Relaxed structures: Si2GeN4

In Si2GeN4, one N atom in 16 (site 2 of 4) was replaced by C or O. All runs used one cell of 28 atoms, in which the atoms and the lattice relaxed.

C substituting for N (site 2 of 4) in Si2GeN4 (P21/m), 1 in 16, spin-polarized, relaxed in r2SCAN (VASP):
28
Lattice="0 0 -5.9586 -3.8955 -6.7265 0 -7.7991 0.0046 0" pbc="T T T"
Si -7.565 -2.746 -5.254
Si -6.365 -5.511 -5.215
Ge -9.442 -5.17 -5.219
N -7.744 -4.466 -5.236
N -4.956 -4.479 -5.209
N -1.35 -2.053 -5.229
N -5.301 -0.271 -5.223
N -6.352 -6.436 -3.724
N -10.37 -4.695 -3.724
Si -4.148 -3.987 -3.724
N -3.918 -2.272 -3.724
C -6.736 -2.232 -3.724
Ge -2.232 -1.554 -3.724
Si -5.255 -1.186 -3.724
Si -6.365 -5.511 -2.233
Ge -9.442 -5.17 -2.229
N -7.744 -4.466 -2.213
N -4.956 -4.479 -2.239
Si -7.565 -2.746 -2.194
N -1.35 -2.053 -2.219
N -5.301 -0.271 -2.225
N -6.337 -6.433 -0.745
N -10.384 -4.686 -0.745
Si -4.166 -3.986 -0.745
N -3.978 -2.269 -0.745
N -6.763 -2.222 -0.745
Ge -2.287 -1.546 -0.745
Si -5.347 -1.21 -0.745

C substituting for N (site 2 of 4) in Si2GeN4 (P21/m), 1 in 16, spin-polarized, relaxed in PBE (VASP):
28
Lattice="0 0 -6.0043 -3.921 -6.7809 0 -7.8542 0.007 0" pbc="T T T"
Si -6.412 -5.554 -5.255
Ge -9.514 -5.211 -5.259
N -7.8 -4.502 -5.277
Si -7.611 -2.768 -5.292
N -1.351 -2.066 -5.269
N -5.341 -0.274 -5.263
N -4.993 -4.511 -5.249
N -6.393 -6.485 -3.753
N -10.451 -4.734 -3.753
Si -4.182 -4.013 -3.753
C -6.778 -2.255 -3.753
N -3.942 -2.287 -3.753
Ge -2.241 -1.565 -3.753
Si -5.293 -1.198 -3.753
Si -6.412 -5.554 -2.25
N -4.993 -4.511 -2.256
Ge -9.514 -5.211 -2.246
N -7.8 -4.502 -2.228
Si -7.611 -2.768 -2.214
N -1.351 -2.066 -2.236
N -5.341 -0.274 -2.242
N -6.379 -6.482 -0.751
N -10.464 -4.726 -0.751
Si -4.198 -4.014 -0.751
N -4.004 -2.286 -0.751
N -6.807 -2.242 -0.751
Ge -2.296 -1.557 -0.751
Si -5.384 -1.219 -0.751

O substituting for N (site 2 of 4) in Si2GeN4 (P21/m), 1 in 16, relaxed in r2SCAN (VASP):
28
Lattice="0 0 -5.9493 -3.862 -6.7148 0 -7.8038 0.0459 0" pbc="T T T"
Si -7.557 -2.712 -5.269
Si -6.344 -5.475 -5.203
Ge -9.424 -5.133 -5.212
N -4.925 -4.47 -5.203
N -7.713 -4.413 -5.192
N -1.292 -2.019 -5.209
N -5.365 -0.277 -5.197
N -6.351 -6.403 -3.718
N -10.347 -4.638 -3.718
Si -4.125 -3.99 -3.718
N -3.947 -2.265 -3.718
O -6.728 -2.202 -3.718
Ge -2.234 -1.537 -3.718
Si -5.272 -1.179 -3.718
Si -6.344 -5.475 -2.234
Ge -9.424 -5.133 -2.224
N -4.925 -4.47 -2.233
N -7.713 -4.413 -2.244
Si -7.557 -2.712 -2.167
N -1.292 -2.019 -2.228
N -5.365 -0.277 -2.24
N -6.349 -6.394 -0.744
N -10.356 -4.612 -0.744
Si -4.138 -3.968 -0.744
N -6.719 -2.206 -0.744
N -3.951 -2.248 -0.744
Ge -2.247 -1.526 -0.744
Si -5.315 -1.196 -0.744

O substituting for N (site 2 of 4) in Si2GeN4 (P21/m), 1 in 16, relaxed in PBE (VASP):
28
Lattice="0 0 -5.995 -3.8929 -6.7751 0 -7.8687 0.0477 0" pbc="T T T"
Ge -9.509 -5.178 -5.252
Si -7.617 -2.74 -5.31
N -1.294 -2.035 -5.25
Si -6.398 -5.522 -5.243
N -7.78 -4.453 -5.233
N -4.971 -4.505 -5.243
N -5.408 -0.281 -5.238
N -6.403 -6.458 -3.747
N -10.443 -4.683 -3.747
Si -4.163 -4.022 -3.747
N -3.974 -2.286 -3.747
O -6.776 -2.221 -3.747
Ge -2.243 -1.55 -3.747
Si -5.304 -1.186 -3.747
Si -6.398 -5.522 -2.251
N -7.78 -4.453 -2.261
N -4.971 -4.505 -2.251
N -5.408 -0.281 -2.256
Ge -9.509 -5.178 -2.242
Si -7.617 -2.74 -2.184
N -1.294 -2.035 -2.244
N -6.4 -6.446 -0.749
N -10.451 -4.658 -0.749
Si -4.178 -4 -0.749
N -3.984 -2.269 -0.749
N -6.771 -2.229 -0.749
Ge -2.262 -1.537 -0.749
Si -5.357 -1.208 -0.749
